Trigonal Co2NI from first principles

This crystal was derived from Co2NBr (P3m1; itself made from ZnO by substitution) by replacing Br by I.

GPAW relaxed the cell in PBEsol, with GPAW's PBE PAW data sets, plane waves to 850 eV, Gaussian smearing of 0.1 eV. That geometry also served for PBE (ABINIT). A copy was also relaxed with the machine-learned potential MACE-MPA-0.

Computing times, on virtual CPUs of a shared server
Method | k-points | One run
PBEsol (GPAW) | 12×12×6 | 2.2 min on 8 CPUs
PBE (ABINIT) | 12×12×6 | not given
MACE-MPA-0 | n/a | under 1 s on 1 CPU
One run is the wall time to compute the 4-atom cell from scratch, at fixed geometry with those k-points, plus any analysis of its bands, orbitals and charges, which differs between methods.

A machine-learned potential finds that this structure, once disturbed, distorts and gains at least 173 meV per atom. The density of states is a broadened average over interpolated bands, and can be 20% or more from the value at the Fermi level itself. The formation energy's elemental references include the I2 molecule. The spins were started parallel, and another order may lie lower.

{"space_group": "P3m1 (No. 156)", "abc_angstrom": [3.282, 3.282, 6.287], "angles": [90, 90, 120], "sites": [["N", "1a", 0, 0, 0.4038], ["Co", "1b", 0.3333, 0.6667, 0.3915], ["Co", "1a", 0, 0, 0.1227], ["I", "1b", 0.3333, 0.6667, 0.8427]]}

Formation energy (eV/atom): PBEsol gives 0.328, MACE-MPA-0 gives 0.321
Spin moment per atom (μB): PBEsol gives 0.14, PBE gives 0.00
Volume per atom (Å³): PBEsol gives 14.66, MACE-MPA-0 gives 16.20
Bulk modulus (GPa): MACE-MPA-0 gives 51
Density of states at E_F (states/eV per atom): PBEsol gives 1.12, PBE gives 1.07

It has no band gap in PBEsol, and the states at the Fermi level are mainly Co d. In Quantum ESPRESSO, PBEsol gives a spin moment per atom of 0.00 μB, a volume per atom of 14.30 Å³ and a density of states at E_F of 1.02 states/eV per atom.

At 0 K, MACE-MPA-0 finds it unstable, with imaginary vibration in a supercell of 16 atoms (down to 69i cm⁻¹). In PBEsol it is unstable against its elements.